Relaxed structures: NbW3S8

One point defect at a time was put into NbW3S8: S vacancy (site 1 of 4); S vacancy (site 2 of 4); W vacancy (site 2 of 3). The perfect cell has 24 atoms. Its lattice was held, and the atoms relaxed.

A neutral S vacancy (site 1 of 4) in NbW3S8 (Pmm2), 24-atom cell, relaxed in PBE+D3(BJ) (VASP):
23
Lattice="6.382 0 0 -3.191 0 -5.5327 0 11.9769 0" pbc="T T T"
W 0 0.001 -4.633
W 3.191 0.001 -4.633
S 0.01 4.434 -4.6
S 3.181 4.434 -4.6
S -0.031 7.53 -4.626
S 3.222 7.53 -4.626
S -1.595 1.565 -3.719
S 1.595 1.563 -3.717
W 1.595 5.99 -3.684
S -1.595 10.423 -3.714
S 1.595 10.422 -3.715
W -1.595 5.984 -3.641
S 1.595 4.433 -1.852
Nb 1.595 0.002 -1.827
Nb 4.786 0.007 -1.827
S 1.595 7.53 -1.804
S 4.786 7.548 -1.84
S 0.001 1.598 -0.9
S 3.19 1.598 -0.9
W -0.038 5.982 -0.94
W 3.229 5.982 -0.94
S -0.002 10.391 -0.903
S 3.193 10.391 -0.903

A neutral S vacancy (site 2 of 4) in NbW3S8 (Pmm2), 24-atom cell, relaxed in PBE+D3(BJ) (VASP):
23
Lattice="6.382 0 0 -3.191 0 -5.5327 0 11.9769 0" pbc="T T T"
W 3.191 0.022 -4.686
W 0 0.017 -4.614
S 0 4.424 -4.611
S 3.191 4.424 -4.609
S 0 7.544 -4.609
S 3.191 7.542 -4.611
S -1.623 1.549 -3.682
S 1.623 1.549 -3.682
W -1.595 5.982 -3.688
W 1.595 5.982 -3.688
S -1.622 10.438 -3.748
S 1.622 10.438 -3.748
S 1.597 4.425 -1.844
S 4.785 4.425 -1.844
S 1.592 7.543 -1.843
S 4.79 7.543 -1.843
Nb 1.519 11.956 -1.786
Nb 4.862 11.956 -1.786
S 3.191 1.555 -0.937
S 0 1.655 -0.902
W 0 5.979 -0.921
W 3.191 5.984 -0.921
S 3.191 10.407 -0.894

A neutral W vacancy (site 2 of 3) in NbW3S8 (Pmm2), 24-atom cell, relaxed in PBE+D3(BJ) (VASP):
{"group": "Amm2", "cell": {"a": 11.977, "b": 6.382, "c": 11.065}, "sites": [["Nb", "4d", 0, 0.2382, 0.6669], ["S", "4c", 0.1296, 0, 0.0785], ["S", "4c", 0.1379, 0, 0.5896], ["S", "4c", 0.3699, 0, 0.9163], ["S", "4c", 0.37, 0, 0.4164], ["S", "8f", 0.1296, 0.247, 0.8347], ["S", "8f", 0.37, 0.2496, 0.1664], ["W", "2a", 0, 0, 0.9099], ["W", "2b", 0.5, 0, 0.0828], ["W", "2b", 0.5, 0, 0.5831], ["W", "4e", 0.5, 0.25, 0.833]]}
